Crystal record: TmFe6Sn6 (P6/mmm)

The starting structure is Materials Project mp-1104538.

VASP relaxed the atoms and the lattice in PBE, with PBE PAW potentials (Fe_pv, Sn_d, Tm_3), a 520 eV cutoff, Gaussian smearing of 0.1 eV and 6×6×2 k-points along the computed cell's own vectors. The spins are collinear and spin–orbit coupling is left out, so no moment has an orbital part. An atom's moment is the part within a sphere round it, so the atoms' moments needn't add up to the cell's. In a test, such moments on V to Ni lay typically 0.2 to 0.4 μB from measured ordered moments. In a test, a search of spin orders like the one below ended with antiparallel spins for three in four known antiferromagnets, and with parallel ones for seven in eight ferromagnets.

Computing times, on virtual CPUs of a shared Intel Xeon server
Method | k-points | Work | Runs | Total CPU time
PBE (VASP) | 6×6×2 | 1 cell of 26 atoms, relaxed | 7 | 5.9 h
A total includes any relaxation, mostly from another method's geometry, and further runs for band edges, spin states, other properties or references, whose cells and meshes can differ.

The 4f electrons of Tm are frozen in the core, as in Tm³⁺, so no computed moment includes theirs. By Hund's rules the free ion has 7 μB, from spin and orbit together, and a crystal's field can lower that. The PBE formation energy is against the pure elements, each relaxed by the same method, and has no fitted corrections. In a test on known compounds, such values lay typically 0.05 eV per atom from measured enthalpies, and over 0.18 in one case of ten. It doesn't show whether the crystal is stable against other compounds.

The crystal is hexagonal (P6/mmm). Its 26-atom cell in fractional coordinates:
a, b, c = 5.408, 5.408, 17.864 Å; α, β, γ = 90°, 90°, 120°
Fe 0.5 0 0.3764
Fe 0 0.5 0.3764
Fe 0.5 0.5 0.3764
Fe 0.5 0 0.1236
Fe 0 0.5 0.1236
Fe 0.5 0.5 0.1236
Fe 0.5 0 0.8764
Fe 0 0.5 0.8764
Fe 0.5 0.5 0.8764
Fe 0.5 0 0.6236
Fe 0 0.5 0.6236
Fe 0.5 0.5 0.6236
Sn 0.3333 0.6667 0
Sn 0.6667 0.3333 0
Sn 0.3333 0.6667 0.25
Sn 0.6667 0.3333 0.25
Sn 0 0 0.3325
Sn 0 0 0.1675
Sn 0.3333 0.6667 0.5
Sn 0.6667 0.3333 0.5
Sn 0.3333 0.6667 0.75
Sn 0.6667 0.3333 0.75
Sn 0 0 0.8325
Sn 0 0 0.6675
Tm 0 0 0
Tm 0 0 0.5

Spin moments in μB, without the 4f electrons of Tm, in the same order of atoms:
PBE: 2.31 2.31 2.31 −2.31 −2.31 −2.31 −2.31 −2.31 −2.31 2.31 2.31 2.31 0.08 0.08 0.00 0.00 −0.05 0.05 −0.08 −0.08 0.00 0.00 0.05 −0.05 0.10 −0.10

Net spin moment of the 26-atom cell, without the 4f electrons of Tm: PBE gives 0.00 μB
Formation energy: PBE gives −0.101 eV/atom
Volume: PBE gives 17.41 Å³ per atom

In PBE the state given has antiparallel spins that cancel, and no gap or one of under 0.1 eV. Its spins started with sizes of 3 μB on Fe. The cell was doubled to hold this order. The crystal was first relaxed from a start with parallel spins, and two other patterns of signs were then tried at that geometry. The lower lay 2 meV per atom of Fe below the first state, so it was relaxed in its turn and is the one given. The first had parallel spins, with a net moment of 25.01 μB for this cell. So small a difference leaves the true order open. The relaxation kept the symmetry of the atoms and their starting spins. Any distortions of under 0.02 Å were then averaged out.